Relaxed structures from a DFT study of I on Ge's site in Ge (Fd-3m)

They can include metastable forms and reference structures, such as a clean host or a free molecule. Learned potentials proposed many of the starting structures, and made any amorphous part.

A periodic cell (Ge53I, charge +3), relaxed in r2SCAN:
54
Lattice="8.5147 -8.5147 0 8.5147 0 8.5147 0 -8.5147 8.5147" pbc="T T T"
Ge 4.971 -3.543 2.129
Ge 7.598 -6.194 2.356
Ge 2.332 -0.911 2.36
Ge 3.544 -4.971 3.515
Ge 9.149 -10.673 3.582
Ge 6.352 -7.886 3.582
Ge 4.986 -6.353 4.928
Ge 7.782 -3.559 4.928
Ge 2.162 -3.53 4.927
Ge 4.955 -0.734 4.93
Ge 7.797 -9.233 5.014
Ge 10.647 -6.38 5.009
Ge 9.194 -13.423 6.329
Ge 3.608 -7.837 6.332
Ge 6.376 -10.655 6.419
Ge 12.052 -10.627 6.377
Ge 9.224 -7.805 6.4
Ge 6.405 -4.976 6.377
Ge 2.396 -6.122 7.569
Ge 7.541 -0.968 7.581
Ge 4.971 -3.544 7.747
Ge 7.823 -12.047 7.817
Ge 4.99 -9.205 7.818
Ge 10.642 -9.223 7.794
Ge 7.809 -6.385 7.795
Ge 13.46 -6.401 7.817
Ge 10.626 -3.561 7.816
I 9.24 -16.306 9.086
Ge 6.357 -13.454 9.187
Ge 3.579 -10.668 9.186
Ge 9.233 -10.627 9.224
Ge 6.408 -7.796 9.226
Ge 12.043 -7.811 9.225
Ge 9.219 -4.98 9.225
Ge 12.123 -13.423 9.304
Ge 14.845 -10.696 9.312
Ge 10.645 -12.019 10.642
Ge 7.813 -9.219 10.624
Ge 13.425 -9.231 10.647
Ge 5.017 -6.382 10.643
Ge 10.639 -6.389 10.624
Ge 7.8 -3.596 10.647
Ge 6.397 -10.633 12.034
Ge 9.226 -7.803 12.041
Ge 12.095 -16.244 12.097
Ge 9.294 -13.454 12.093
Ge 14.897 -13.479 12.113
Ge 12.06 -10.651 12.114
Ge 13.479 -12.065 13.511
Ge 10.623 -9.203 13.463
Ge 7.825 -6.406 13.463
Ge 9.255 -10.694 14.848
Ge 14.846 -16.285 14.851
Ge 12.067 -13.473 14.933

A periodic cell (Ge53I, charge +1), relaxed in r2SCAN:
54
Lattice="8.5147 -8.5147 0 8.5147 0 8.5147 0 -8.5147 8.5147" pbc="T T T"
I 8.828 -8.208 1.131
Ge 4.977 -3.536 2.137
Ge 7.581 -6.081 2.337
Ge 2.429 -0.94 2.34
Ge 3.547 -4.967 3.54
Ge 9.24 -10.702 3.583
Ge 6.335 -7.787 3.575
Ge 7.845 -9.185 4.921
Ge 4.93 -6.374 4.977
Ge 10.662 -6.363 4.964
Ge 2.137 -3.593 4.986
Ge 7.795 -3.537 4.965
Ge 4.972 -0.719 4.966
Ge 6.423 -10.603 6.343
Ge 9.223 -13.501 6.424
Ge 12.055 -10.647 6.377
Ge 3.533 -7.8 6.415
Ge 9.243 -7.786 6.374
Ge 6.384 -4.972 6.375
Ge 7.588 -0.929 7.543
Ge 7.833 -12.012 7.766
Ge 5.017 -9.191 7.765
Ge 10.653 -9.211 7.779
Ge 2.073 -6.446 7.842
Ge 7.82 -6.373 7.779
Ge 13.493 -6.365 7.794
Ge 4.919 -3.597 7.761
Ge 10.665 -3.536 7.793
Ge 12.026 -13.515 9.223
Ge 6.368 -13.384 9.176
Ge 3.645 -10.659 9.173
Ge 14.828 -10.717 9.198
Ge 9.237 -10.616 9.217
Ge 6.413 -7.788 9.217
Ge 12.069 -7.788 9.201
Ge 9.242 -4.958 9.201
Ge 10.668 -12.027 10.613
Ge 7.819 -9.209 10.631
Ge 13.489 -9.204 10.597
Ge 4.999 -6.361 10.614
Ge 10.655 -6.373 10.615
Ge 7.824 -3.542 10.6
Ge 14.921 -13.454 12.048
Ge 12.092 -10.621 12.046
Ge 9.241 -7.788 12.046
Ge 12.135 -16.267 12.09
Ge 9.277 -13.404 12.09
Ge 6.403 -10.624 12.057
Ge 10.678 -9.193 13.442
Ge 7.835 -6.354 13.443
Ge 13.509 -12.035 13.457
Ge 14.887 -16.266 14.835
Ge 9.281 -10.657 14.833
Ge 12.094 -13.451 14.887

A periodic cell (Ge53I, charge -1), relaxed in r2SCAN:
54
Lattice="8.5147 -8.5147 0 8.5147 0 8.5147 0 -8.5147 8.5147" pbc="T T T"
I 9.021 -8.008 2.088
Ge 4.954 -3.561 2.125
Ge 7.412 -5.989 2.431
Ge 2.524 -1.104 2.43
Ge 3.526 -4.986 3.563
Ge 9.243 -10.806 3.679
Ge 6.221 -7.782 3.674
Ge 10.615 -6.416 4.882
Ge 7.803 -9.224 4.953
Ge 7.783 -3.48 5.02
Ge 5.033 -0.732 5.017
Ge 4.842 -6.373 5.084
Ge 2.138 -3.672 5.086
Ge 6.375 -10.657 6.342
Ge 9.188 -13.611 6.43
Ge 12.096 -10.677 6.41
Ge 3.422 -7.845 6.424
Ge 9.225 -7.802 6.367
Ge 6.35 -4.931 6.411
Ge 7.814 -12.065 7.744
Ge 4.966 -9.218 7.743
Ge 13.453 -6.41 7.704
Ge 10.618 -3.575 7.704
Ge 10.648 -9.23 7.765
Ge 7.797 -6.38 7.765
Ge 1.693 -6.827 7.884
Ge 4.985 -3.528 7.905
Ge 11.896 -13.649 9.049
Ge 6.287 -13.42 9.12
Ge 3.61 -10.745 9.119
Ge 15.09 -10.452 9.051
Ge 9.214 -10.647 9.191
Ge 6.382 -7.817 9.191
Ge 12.063 -7.792 9.19
Ge 9.234 -4.963 9.19
Ge 10.654 -12.101 10.537
Ge 13.544 -9.195 10.547
Ge 4.93 -6.377 10.538
Ge 7.833 -3.481 10.547
Ge 7.804 -9.226 10.607
Ge 10.639 -6.387 10.608
Ge 14.89 -13.443 11.932
Ge 12.1 -10.653 11.932
Ge 6.389 -10.64 12.048
Ge 9.221 -7.806 12.037
Ge 12.203 -16.33 12.106
Ge 9.217 -13.341 12.111
Ge 13.483 -12.06 13.387
Ge 10.685 -9.267 13.371
Ge 7.762 -6.341 13.372
Ge 12.048 -13.494 14.799
Ge 14.969 -16.305 14.868
Ge 9.236 -10.573 14.873
Ge 8.18 -8.846 16.273

A periodic cell (Ge53I, charge -3), relaxed in r2SCAN:
54
Lattice="8.5147 -8.5147 0 8.5147 0 8.5147 0 -8.5147 8.5147" pbc="T T T"
I 9.015 -7.568 2.138
Ge 5.072 -3.678 2.121
Ge 2.318 -0.911 2.161
Ge 7.011 -5.598 2.784
Ge 9.275 -10.732 3.557
Ge 6.244 -7.797 3.638
Ge 3.554 -5 3.57
Ge 7.812 -9.239 4.881
Ge 10.652 -6.415 4.888
Ge 2.123 -3.612 4.992
Ge 5.024 -0.729 4.992
Ge 4.84 -6.443 5.092
Ge 7.84 -3.445 5.094
Ge 6.402 -10.656 6.306
Ge 9.225 -7.822 6.344
Ge 9.266 -13.608 6.365
Ge 12.099 -10.698 6.391
Ge 3.423 -7.846 6.449
Ge 6.344 -4.95 6.403
Ge 7.838 -12.093 7.669
Ge 4.952 -9.272 7.735
Ge 13.499 -6.432 7.669
Ge 10.666 -3.552 7.735
Ge 10.652 -9.248 7.76
Ge 7.798 -6.4 7.765
Ge 1.724 -6.796 7.898
Ge 4.965 -3.569 7.902
Ge 8.199 -0.312 7.908
Ge 11.893 -13.664 9.03
Ge 6.428 -13.535 9.045
Ge 15.069 -10.487 9.028
Ge 3.642 -10.763 9.205
Ge 9.213 -10.685 9.176
Ge 6.366 -7.843 9.18
Ge 12.09 -7.806 9.176
Ge 9.239 -4.967 9.181
Ge 4.897 -6.412 10.545
Ge 7.811 -3.497 10.545
Ge 10.636 -12.152 10.551
Ge 7.796 -9.259 10.606
Ge 13.552 -9.233 10.551
Ge 10.655 -6.396 10.605
Ge 14.891 -13.491 11.92
Ge 12.075 -10.673 11.938
Ge 9.232 -7.833 12.031
Ge 12.143 -16.394 12.079
Ge 6.402 -10.68 12.081
Ge 9.211 -13.36 12.167
Ge 13.489 -12.085 13.379
Ge 10.678 -9.288 13.412
Ge 7.773 -6.374 13.384
Ge 12.062 -13.509 14.825
Ge 15.009 -16.38 14.883
Ge 9.228 -10.536 14.977

A periodic cell (Ge53I, charge -2, atomic moments summing to 0.5 μB), relaxed in r2SCAN:
54
Lattice="8.5147 -8.5147 0 8.5147 0 8.5147 0 -8.5147 8.5147" pbc="T T T"
I 9.142 -7.699 2.139
Ge 4.981 -3.581 2.086
Ge 2.452 -1.048 2.344
Ge 7.24 -5.828 2.608
Ge 3.542 -4.983 3.54
Ge 9.244 -10.784 3.598
Ge 6.213 -7.811 3.648
Ge 7.815 -9.229 4.89
Ge 10.638 -6.415 4.893
Ge 2.129 -3.64 5.022
Ge 5.048 -0.737 5.028
Ge 4.846 -6.398 5.061
Ge 7.8 -3.446 5.068
Ge 6.398 -10.657 6.307
Ge 9.219 -7.815 6.35
Ge 9.23 -13.602 6.385
Ge 12.091 -10.694 6.395
Ge 3.429 -7.833 6.409
Ge 6.341 -4.944 6.402
Ge 7.834 -12.074 7.706
Ge 4.968 -9.233 7.712
Ge 13.478 -6.429 7.711
Ge 10.631 -3.569 7.72
Ge 10.646 -9.241 7.754
Ge 7.793 -6.391 7.759
Ge 1.718 -6.806 7.872
Ge 4.958 -3.561 7.902
Ge 11.884 -13.672 9.037
Ge 15.072 -10.476 9.035
Ge 6.342 -13.448 9.094
Ge 3.611 -10.725 9.125
Ge 9.213 -10.661 9.182
Ge 6.374 -7.834 9.179
Ge 12.062 -7.807 9.187
Ge 9.229 -4.972 9.187
Ge 10.635 -12.131 10.539
Ge 13.529 -9.231 10.544
Ge 4.909 -6.41 10.541
Ge 7.8 -3.506 10.542
Ge 7.799 -9.241 10.604
Ge 10.638 -6.397 10.608
Ge 14.877 -13.481 11.934
Ge 12.078 -10.678 11.944
Ge 9.22 -7.823 12.037
Ge 12.195 -16.365 12.121
Ge 6.388 -10.661 12.055
Ge 9.224 -13.322 12.175
Ge 13.482 -12.083 13.391
Ge 10.672 -9.282 13.392
Ge 7.761 -6.366 13.385
Ge 12.059 -13.508 14.829
Ge 15.003 -16.347 14.907
Ge 9.221 -10.543 14.941
Ge 8.212 -8.822 16.397

A periodic cell (Ge53I, atomic moments summing to 0.5 μB), relaxed in r2SCAN:
54
Lattice="8.5147 -8.5147 0 8.5147 0 8.5147 0 -8.5147 8.5147" pbc="T T T"
I 8.733 -8.321 1.263
Ge 4.99 -3.524 2.127
Ge 7.551 -6.083 2.345
Ge 2.438 -0.981 2.361
Ge 3.56 -4.953 3.544
Ge 9.237 -10.722 3.601
Ge 6.315 -7.786 3.592
Ge 7.839 -9.189 4.916
Ge 10.661 -6.361 4.943
Ge 4.918 -6.382 4.989
Ge 2.131 -3.601 4.997
Ge 7.81 -3.523 4.97
Ge 4.987 -0.7 4.973
Ge 6.425 -10.602 6.347
Ge 9.275 -13.512 6.442
Ge 12.063 -10.644 6.371
Ge 3.518 -7.751 6.435
Ge 9.245 -7.782 6.365
Ge 6.383 -4.964 6.368
Ge 7.572 -0.946 7.559
Ge 5.008 -9.175 7.749
Ge 7.851 -12.019 7.75
Ge 10.657 -9.207 7.774
Ge 7.82 -6.369 7.773
Ge 13.497 -6.356 7.793
Ge 4.902 -3.612 7.771
Ge 10.67 -3.534 7.792
Ge 1.966 -6.547 7.906
Ge 11.992 -13.549 9.172
Ge 6.383 -13.382 9.169
Ge 14.802 -10.741 9.2
Ge 3.647 -10.647 9.166
Ge 9.239 -10.614 9.214
Ge 6.413 -7.788 9.214
Ge 12.071 -7.783 9.202
Ge 9.243 -4.956 9.203
Ge 10.674 -12.042 10.592
Ge 7.828 -9.199 10.632
Ge 13.482 -9.209 10.604
Ge 4.983 -6.356 10.592
Ge 10.661 -6.366 10.622
Ge 7.814 -3.55 10.609
Ge 14.914 -13.471 12.047
Ge 12.078 -10.626 12.042
Ge 12.133 -16.275 12.075
Ge 9.266 -13.405 12.073
Ge 6.411 -10.613 12.061
Ge 9.247 -7.782 12.057
Ge 13.51 -12.032 13.452
Ge 10.696 -9.18 13.456
Ge 7.849 -6.335 13.459
Ge 14.911 -16.256 14.855
Ge 12.091 -13.453 14.879
Ge 9.289 -10.635 14.851

A periodic cell (Ge53I, charge +1), relaxed in r2SCAN:
54
Lattice="8.5147 -8.5147 0 8.5147 0 8.5147 0 -8.5147 8.5147" pbc="T T T"
Ge 4.951 -3.554 2.168
Ge 7.635 -6.263 2.314
Ge 2.25 -0.861 2.298
Ge 9.147 -10.632 3.569
Ge 6.377 -7.883 3.573
Ge 3.533 -4.973 3.59
Ge 2.102 -3.511 4.948
Ge 7.783 -9.239 5.011
Ge 4.985 -6.408 4.957
Ge 10.627 -6.395 4.991
Ge 7.791 -3.551 4.98
Ge 4.957 -0.717 4.976
Ge 9.159 -13.426 6.371
Ge 6.354 -10.667 6.428
Ge 12.054 -10.645 6.4
Ge 3.584 -7.868 6.376
Ge 9.211 -7.809 6.414
Ge 6.373 -4.968 6.4
Ge 2.861 -5.646 7.027
Ge 7.649 -0.851 7.708
Ge 7.779 -12.059 7.827
Ge 4.968 -9.238 7.826
Ge 10.633 -9.231 7.81
Ge 7.792 -6.384 7.81
Ge 13.457 -6.401 7.835
Ge 10.624 -3.565 7.833
Ge 4.99 -3.516 7.821
I 9.419 -16.094 9.003
Ge 6.347 -13.468 9.239
Ge 3.561 -10.673 9.233
Ge 9.205 -10.638 9.236
Ge 6.385 -7.81 9.237
Ge 12.035 -7.814 9.25
Ge 12.066 -13.466 9.266
Ge 14.882 -10.652 9.324
Ge 9.207 -4.98 9.251
Ge 10.635 -12.048 10.634
Ge 4.973 -6.381 10.635
Ge 7.799 -9.22 10.653
Ge 13.44 -9.232 10.665
Ge 10.639 -6.379 10.659
Ge 7.79 -3.576 10.671
Ge 12.086 -16.282 12.095
Ge 9.251 -13.453 12.095
Ge 14.871 -13.496 12.091
Ge 12.038 -10.668 12.09
Ge 6.388 -10.639 12.076
Ge 9.217 -7.804 12.071
Ge 13.461 -12.076 13.503
Ge 10.645 -9.215 13.472
Ge 7.811 -6.372 13.475
Ge 14.88 -16.283 14.892
Ge 12.047 -13.491 14.932
Ge 9.25 -10.654 14.896

A periodic cell (Ge53I, charge +1), relaxed in r2SCAN:
54
Lattice="8.5147 -8.5147 0 8.5147 0 8.5147 0 -8.5147 8.5147" pbc="T T T"
Ge 4.97 -3.52 2.11
Ge 7.538 -6.087 2.301
Ge 2.4 -0.948 2.296
Ge 3.55 -4.943 3.522
Ge 9.221 -10.65 3.552
Ge 6.355 -7.788 3.551
Ge 7.808 -9.199 4.934
Ge 10.627 -6.375 4.928
Ge 4.969 -6.348 4.941
Ge 2.145 -3.524 4.94
Ge 7.794 -3.506 4.943
Ge 4.982 -0.694 4.943
Ge 9.185 -13.421 6.324
Ge 3.583 -7.819 6.324
Ge 6.384 -10.621 6.358
Ge 12.064 -10.61 6.367
Ge 9.219 -7.784 6.363
Ge 6.394 -4.939 6.366
Ge 2.313 -6.178 7.567
Ge 7.652 -0.837 7.581
Ge 7.794 -12.028 7.779
Ge 4.98 -9.206 7.78
Ge 10.638 -9.199 7.77
Ge 7.805 -6.364 7.77
Ge 13.459 -6.362 7.778
Ge 4.975 -3.514 7.768
Ge 10.642 -3.54 7.777
Ge 6.327 -13.411 9.179
Ge 12.089 -13.426 9.241
Ge 3.597 -10.674 9.177
Ge 9.22 -10.615 9.193
Ge 14.89 -10.627 9.239
Ge 6.392 -7.781 9.196
Ge 12.051 -7.784 9.2
Ge 9.222 -4.95 9.199
I 9.253 -16.259 9.258
Ge 10.624 -12.026 10.616
Ge 7.802 -9.203 10.603
Ge 13.465 -9.19 10.619
Ge 4.977 -6.376 10.616
Ge 10.649 -6.354 10.608
Ge 7.817 -3.535 10.618
Ge 14.894 -13.455 12.043
Ge 6.391 -10.611 12.033
Ge 12.062 -10.629 12.046
Ge 9.225 -7.78 12.015
Ge 12.099 -16.296 12.069
Ge 9.221 -13.418 12.071
Ge 10.639 -9.195 13.423
Ge 7.809 -6.366 13.422
Ge 13.476 -12.046 13.459
Ge 14.875 -16.256 14.849
Ge 9.26 -10.642 14.847
Ge 12.049 -13.468 14.869

A periodic cell (Ge53I, atomic moments summing to 0.6 μB), relaxed in r2SCAN:
54
Lattice="8.5147 -8.5147 0 8.5147 0 8.5147 0 -8.5147 8.5147" pbc="T T T"
I 8.723 -8.324 0.792
Ge 4.989 -3.535 2.168
Ge 7.667 -6.226 2.282
Ge 2.298 -0.866 2.296
Ge 9.215 -10.702 3.586
Ge 6.339 -7.817 3.578
Ge 3.546 -4.973 3.553
Ge 7.823 -9.211 4.949
Ge 7.829 -3.572 4.949
Ge 4.953 -6.38 4.981
Ge 10.666 -6.364 4.975
Ge 2.138 -3.575 4.987
Ge 4.942 -0.69 4.952
Ge 9.223 -13.491 6.406
Ge 6.403 -10.624 6.38
Ge 12.062 -10.648 6.389
Ge 3.54 -7.803 6.4
Ge 9.238 -7.793 6.38
Ge 6.386 -4.964 6.387
Ge 7.087 -1.444 6.995
Ge 7.828 -12.034 7.791
Ge 4.993 -9.199 7.79
Ge 10.652 -9.214 7.791
Ge 2.108 -6.407 7.812
Ge 7.815 -6.38 7.79
Ge 13.491 -6.349 7.812
Ge 4.913 -3.605 7.805
Ge 10.686 -3.546 7.816
Ge 12.032 -13.514 9.248
Ge 6.383 -13.418 9.217
Ge 3.619 -10.653 9.22
Ge 14.864 -10.689 9.227
Ge 9.24 -10.626 9.231
Ge 6.404 -7.791 9.233
Ge 12.068 -7.787 9.216
Ge 9.245 -4.97 9.218
Ge 10.664 -12.047 10.631
Ge 7.811 -9.221 10.641
Ge 13.479 -9.222 10.616
Ge 4.983 -6.368 10.633
Ge 10.646 -6.391 10.643
Ge 7.811 -3.56 10.62
Ge 12.07 -16.263 12.065
Ge 9.282 -13.477 12.061
Ge 14.917 -13.469 12.062
Ge 6.409 -10.622 12.101
Ge 12.081 -10.629 12.057
Ge 9.227 -7.802 12.071
Ge 13.502 -12.044 13.467
Ge 10.661 -9.222 13.465
Ge 7.808 -6.374 13.47
Ge 14.862 -16.255 14.871
Ge 12.097 -13.453 14.911
Ge 9.304 -10.691 14.867

A periodic cell (Ge53I, atomic moments summing to 0.6 μB), relaxed in r2SCAN:
54
Lattice="8.5147 -8.5147 0 8.5147 0 8.5147 0 -8.5147 8.5147" pbc="T T T"
Ge 7.709 -6.264 2.191
Ge 4.981 -3.533 2.167
Ge 2.317 -0.875 2.311
Ge 6.38 -7.801 3.544
Ge 9.199 -10.692 3.6
Ge 3.549 -4.969 3.569
Ge 7.806 -9.204 4.97
Ge 4.977 -6.391 4.967
Ge 10.626 -6.355 4.972
Ge 2.134 -3.565 5.009
Ge 7.816 -3.56 4.96
Ge 4.954 -0.681 4.989
Ge 9.177 -13.489 6.407
Ge 12.071 -10.65 6.418
Ge 6.392 -10.631 6.398
Ge 3.568 -7.825 6.364
Ge 9.232 -7.796 6.401
Ge 6.376 -4.962 6.396
Ge 7.054 -1.457 6.992
Ge 2.247 -6.298 7.725
Ge 7.797 -12.046 7.83
Ge 4.98 -9.208 7.816
Ge 10.647 -9.22 7.809
Ge 7.805 -6.374 7.8
Ge 13.464 -6.332 7.822
Ge 4.925 -3.6 7.849
Ge 10.662 -3.537 7.822
I 9.2 -16.762 8.981
Ge 3.602 -10.671 9.236
Ge 14.895 -10.658 9.249
Ge 9.227 -10.627 9.243
Ge 6.402 -7.794 9.241
Ge 12.064 -7.788 9.23
Ge 9.239 -4.968 9.233
Ge 12.047 -13.49 9.324
Ge 6.354 -13.435 9.253
Ge 13.483 -9.218 10.632
Ge 7.806 -3.559 10.636
Ge 10.621 -12.05 10.674
Ge 7.795 -9.227 10.659
Ge 4.981 -6.394 10.668
Ge 10.644 -6.387 10.657
Ge 12.056 -16.267 12.105
Ge 9.211 -13.489 12.071
Ge 14.908 -13.462 12.08
Ge 6.386 -10.629 12.111
Ge 12.073 -10.625 12.062
Ge 9.223 -7.804 12.078
Ge 13.481 -12.044 13.484
Ge 10.633 -9.241 13.478
Ge 7.781 -6.396 13.479
Ge 14.862 -16.248 14.929
Ge 12.062 -13.452 14.919
Ge 9.266 -10.691 14.889

A periodic cell (Ge127I, charge +3), relaxed in r2SCAN:
128
Lattice="11.353 -11.353 0 11.353 0 11.353 0 -11.353 11.353" pbc="T T T"
Ge 7.785 -6.363 2.136
Ge 4.993 -3.57 2.137
Ge 10.416 -9.002 2.368
Ge 2.356 -0.937 2.37
Ge 6.379 -7.807 3.537
Ge 3.547 -4.975 3.537
Ge 12.001 -13.528 3.596
Ge 9.176 -10.706 3.596
Ge 10.641 -12.065 5.014
Ge 7.79 -9.203 4.976
Ge 13.484 -9.223 5.011
Ge 4.972 -6.382 4.954
Ge 10.626 -6.369 4.976
Ge 2.151 -3.563 4.975
Ge 7.805 -3.55 4.954
Ge 4.987 -0.73 4.977
Ge 12.045 -16.315 6.374
Ge 9.21 -13.497 6.408
Ge 14.898 -13.477 6.392
Ge 6.392 -10.663 6.375
Ge 12.063 -10.644 6.415
Ge 3.55 -7.804 6.363
Ge 9.23 -7.808 6.391
Ge 6.388 -4.966 6.374
Ge 10.649 -14.903 7.808
Ge 7.806 -12.058 7.808
Ge 13.485 -12.066 7.812
Ge 5.002 -9.2 7.76
Ge 10.642 -9.22 7.811
Ge 16.321 -9.229 7.808
Ge 2.154 -6.352 7.76
Ge 7.805 -6.381 7.786
Ge 13.478 -6.385 7.808
Ge 10.623 -3.577 7.762
Ge 4.972 -3.55 7.787
Ge 7.776 -0.731 7.761
Ge 12.03 -19.095 9.16
Ge 9.219 -16.315 9.222
Ge 14.902 -16.305 9.216
Ge 6.393 -13.488 9.222
Ge 12.061 -13.481 9.226
Ge 17.727 -13.479 9.216
Ge 3.613 -10.679 9.161
Ge 9.228 -10.646 9.225
Ge 14.9 -10.642 9.226
Ge 6.404 -7.806 9.215
Ge 12.066 -7.806 9.226
Ge 9.228 -4.979 9.216
Ge 2.387 -8.969 10.401
Ge 10.389 -0.962 10.407
Ge 10.655 -17.707 10.646
Ge 7.814 -14.894 10.642
Ge 13.49 -14.889 10.632
Ge 5.003 -12.051 10.647
Ge 10.647 -12.06 10.637
Ge 16.309 -12.07 10.632
Ge 7.82 -9.216 10.631
Ge 13.482 -9.225 10.637
Ge 19.124 -9.234 10.647
Ge 4.997 -6.359 10.605
Ge 10.638 -6.396 10.632
Ge 16.314 -6.392 10.643
Ge 7.781 -3.572 10.606
Ge 13.473 -3.579 10.647
I 12.074 -21.987 11.967
Ge 9.179 -19.113 12.021
Ge 6.388 -16.32 12.038
Ge 3.597 -13.527 12.022
Ge 14.966 -19.095 12.12
Ge 12.067 -16.29 12.06
Ge 17.741 -16.32 12.078
Ge 9.231 -13.477 12.059
Ge 14.9 -13.481 12.066
Ge 20.516 -13.542 12.124
Ge 6.42 -10.639 12.06
Ge 12.064 -10.643 12.056
Ge 17.708 -10.647 12.061
Ge 9.227 -7.805 12.066
Ge 14.897 -7.809 12.06
Ge 12.06 -4.996 12.061
Ge 13.483 -17.694 13.476
Ge 10.645 -14.889 13.478
Ge 16.316 -14.899 13.475
Ge 7.82 -12.062 13.477
Ge 13.48 -12.059 13.469
Ge 19.108 -12.065 13.479
Ge 5.016 -9.224 13.476
Ge 10.648 -9.226 13.469
Ge 16.308 -9.224 13.479
Ge 7.809 -6.389 13.475
Ge 13.483 -6.397 13.479
Ge 10.642 -3.596 13.479
Ge 14.951 -21.938 14.95
Ge 12.122 -19.112 14.948
Ge 17.752 -19.144 14.919
Ge 9.229 -16.311 14.891
Ge 14.915 -16.309 14.919
Ge 20.562 -16.334 14.921
Ge 6.397 -13.478 14.891
Ge 12.07 -13.478 14.895
Ge 17.725 -13.498 14.92
Ge 9.231 -10.637 14.894
Ge 14.897 -10.65 14.896
Ge 12.057 -7.808 14.896
Ge 16.324 -17.736 16.327
Ge 13.483 -14.89 16.313
Ge 19.154 -14.905 16.328
Ge 10.643 -12.065 16.297
Ge 16.31 -12.063 16.314
Ge 7.818 -9.224 16.312
Ge 13.486 -9.22 16.299
Ge 10.645 -6.396 16.314
Ge 17.738 -21.976 17.728
Ge 20.571 -19.152 17.743
Ge 12.083 -16.323 17.729
Ge 9.227 -13.48 17.716
Ge 14.908 -13.489 17.743
Ge 12.064 -10.643 17.706
Ge 14.915 -19.145 17.76
Ge 17.738 -16.321 17.753
Ge 13.473 -12.052 19.122
Ge 10.655 -9.234 19.122
Ge 19.158 -17.74 19.163
Ge 16.32 -14.901 19.163
Ge 20.517 -21.96 20.517
Ge 12.099 -13.541 20.516
Ge 17.732 -19.153 20.575
Ge 14.906 -16.326 20.575

A periodic cell (Ge127I, charge -1), relaxed in r2SCAN:
128
Lattice="11.353 -11.353 0 11.353 0 11.353 0 -11.353 11.353" pbc="T T T"
I 11.897 -10.812 2.008
Ge 7.775 -6.375 2.148
Ge 4.979 -3.579 2.148
Ge 10.252 -8.821 2.491
Ge 2.534 -1.104 2.492
Ge 6.362 -7.807 3.579
Ge 3.546 -4.991 3.58
Ge 12.081 -13.63 3.693
Ge 9.077 -10.625 3.691
Ge 10.645 -12.061 4.988
Ge 13.458 -9.249 4.964
Ge 4.955 -6.398 5
Ge 7.797 -3.557 4.99
Ge 7.697 -9.205 5.088
Ge 10.613 -6.317 5.064
Ge 2.148 -3.658 5.09
Ge 5.036 -0.74 5.064
Ge 9.22 -13.487 6.4
Ge 14.915 -13.512 6.445
Ge 12.057 -10.65 6.416
Ge 3.53 -7.823 6.421
Ge 9.194 -7.791 6.446
Ge 6.378 -4.975 6.424
Ge 12.047 -16.393 6.472
Ge 6.316 -10.66 6.471
Ge 10.631 -14.911 7.818
Ge 7.796 -12.077 7.818
Ge 13.478 -12.074 7.824
Ge 10.633 -9.228 7.824
Ge 16.309 -9.224 7.807
Ge 13.482 -6.398 7.807
Ge 10.639 -3.536 7.837
Ge 7.817 -0.713 7.837
Ge 4.907 -9.247 7.872
Ge 2.107 -6.448 7.873
Ge 7.779 -6.381 7.872
Ge 4.973 -3.574 7.872
Ge 9.21 -16.332 9.23
Ge 6.374 -13.496 9.23
Ge 12.055 -13.496 9.242
Ge 3.462 -10.654 9.25
Ge 9.211 -10.652 9.243
Ge 14.901 -10.648 9.239
Ge 12.058 -7.806 9.239
Ge 12.052 -19.244 9.252
Ge 14.895 -16.367 9.272
Ge 17.764 -13.493 9.267
Ge 6.338 -7.811 9.272
Ge 9.213 -4.943 9.268
Ge 10.663 -17.743 10.614
Ge 4.963 -12.044 10.614
Ge 19.144 -9.259 10.606
Ge 16.321 -6.385 10.639
Ge 13.448 -3.563 10.606
Ge 10.954 -0.399 10.573
Ge 7.79 -14.916 10.651
Ge 13.478 -14.915 10.655
Ge 10.637 -12.07 10.652
Ge 16.323 -12.067 10.654
Ge 1.749 -9.605 10.688
Ge 7.791 -9.229 10.654
Ge 13.478 -9.229 10.651
Ge 4.895 -6.458 10.73
Ge 10.64 -6.384 10.654
Ge 7.867 -3.487 10.719
Ge 20.756 -13.303 11.941
Ge 14.706 -19.354 11.963
Ge 9.14 -19.091 11.997
Ge 3.616 -13.567 11.997
Ge 6.375 -16.332 12.085
Ge 12.049 -16.332 12.076
Ge 17.735 -16.324 12.054
Ge 9.212 -13.494 12.07
Ge 14.902 -13.492 12.074
Ge 6.375 -10.658 12.075
Ge 12.057 -10.649 12.076
Ge 17.739 -10.64 12.077
Ge 9.214 -7.805 12.074
Ge 14.902 -7.803 12.067
Ge 12.067 -4.967 12.077
Ge 13.479 -17.788 13.439
Ge 19.212 -12.053 13.438
Ge 4.92 -9.229 13.439
Ge 10.653 -3.493 13.438
Ge 10.633 -14.908 13.487
Ge 16.331 -14.908 13.485
Ge 7.799 -12.074 13.487
Ge 13.48 -12.072 13.485
Ge 10.635 -9.226 13.485
Ge 16.311 -9.225 13.489
Ge 7.798 -6.376 13.485
Ge 13.482 -6.394 13.489
Ge 17.707 -19.173 14.873
Ge 14.888 -16.353 14.873
Ge 9.213 -16.316 14.923
Ge 20.593 -16.284 14.873
Ge 6.391 -13.494 14.924
Ge 12.054 -13.49 14.908
Ge 17.774 -13.466 14.874
Ge 9.216 -10.652 14.908
Ge 14.895 -10.647 14.91
Ge 12.059 -7.81 14.911
Ge 15.031 -22.011 15.013
Ge 12.049 -19.029 15.014
Ge 16.308 -17.753 16.306
Ge 13.476 -14.933 16.298
Ge 19.161 -14.897 16.31
Ge 10.638 -12.069 16.325
Ge 16.341 -12.066 16.299
Ge 7.775 -9.232 16.298
Ge 13.473 -9.232 16.328
Ge 10.639 -6.364 16.299
Ge 14.887 -19.173 17.732
Ge 20.554 -19.143 17.684
Ge 17.733 -16.326 17.724
Ge 14.915 -13.505 17.683
Ge 17.773 -21.997 17.798
Ge 12.062 -16.286 17.798
Ge 9.222 -13.484 17.76
Ge 12.055 -10.652 17.751
Ge 19.153 -17.743 19.137
Ge 16.317 -14.906 19.136
Ge 13.515 -12.105 19.107
Ge 10.601 -9.191 19.106
Ge 20.605 -22.002 20.551
Ge 17.736 -19.158 20.571
Ge 14.901 -16.323 20.57
Ge 12.057 -13.455 20.552
